Hf3Ir3Co3AlIn2 (Imm2)

This crystal was modelled from HfIrCoAl (F-43m) by replacing 66.7% of the Al by In in an ordered pattern.

Structure relaxed by r2SCAN in a DFT program. Relaxed separately: the hybrid HSE06 and PBEsol.

Computing times, on virtual CPUs of a shared AMD EPYC server
Method | k-points | One run
r2SCAN | 7×7×7 | 3.3 min on 4 CPUs
PBEsol | 7×7×7 | 2.1 min on 4 CPUs
r2SCAN+rVV10 | 7×7×7 | 3.9 min on 2 CPUs
HSE06 | 7×7×7 | 3.4 min on 16 CPUs
HISS | 7×7×7 | 4.3 min on 16 CPUs
PBEsol+DMFT (w2dynamics) | 8×8×8 | not given
One run is the wall time to compute the 12-atom cell from scratch, at fixed geometry with those k-points, plus any analysis of its bands, orbitals and charges, which differs between methods. DMFT's k-points and times are for primitive cells, which can have fewer atoms, and one run covers its bands and all the iterations of its loop.

r2SCAN tends to overstate a metal's moments. HSE06 tends to make a metal's bands too wide and its moments too large, so a GGA is often nearer to measurement. Bulk Hf3Ir3Co3AlIn2 was computed with parallel spins. At its relaxed geometry under PBEsol, the lower of two antiparallel starts ends within 15 meV per magnetic atom, so the true order is left open. That test may not hold for r2SCAN, which finds much larger moments.

The crystal is orthorhombic (Imm2). Its primitive cell in extended XYZ format, in Å:
12
Lattice="0 -3.1568 3.1568 -6.3358 0 0 3.1679 -3.1585 -6.3153" pbc="T T T"
In -0.001 -3.149 0.007
In -3.169 -3.166 -3.166
Al -3.169 0 0
Co -4.669 -1.578 1.578
Co 1.538 -4.785 -1.628
Co -1.63 -1.531 -1.531
Hf -0.014 0 0
Hf 0.006 -3.148 -3.148
Hf -3.162 -3.167 -0.01
Ir -1.527 -4.794 -1.638
Ir -4.695 -1.521 -1.521
Ir -1.682 -1.578 1.578

At 0 K, PBEsol finds no imaginary vibration at the zone centre.

Property | Method and value
Formation energy (eV/atom) | r2SCAN gives −0.667, HSE06 gives −0.812, PBEsol gives −0.568
Spin moment per atom (μB) | r2SCAN gives 0.25, HSE06 gives 0.25, PBEsol gives 0.25
Volume per atom (Å³) | r2SCAN gives 15.79, HSE06 gives 15.99, PBEsol gives 15.42
Bulk modulus (GPa) | r2SCAN gives 185, PBEsol gives 196

It has no band gap in r2SCAN. It has none in HSE06 or HISS either. Dynamical mean-field theory (PBEsol+DMFT in w2dynamics; U = 7.3 eV and J = 0.88 eV on Co d) describes the paramagnet at 600 K. Such results depend on U and J. The paramagnet is a metal whose quasiparticles are damped, so its mass enhancement is rough. It has a mass enhancement of 2.4 and unscreened d moments of up to 0.8 μB.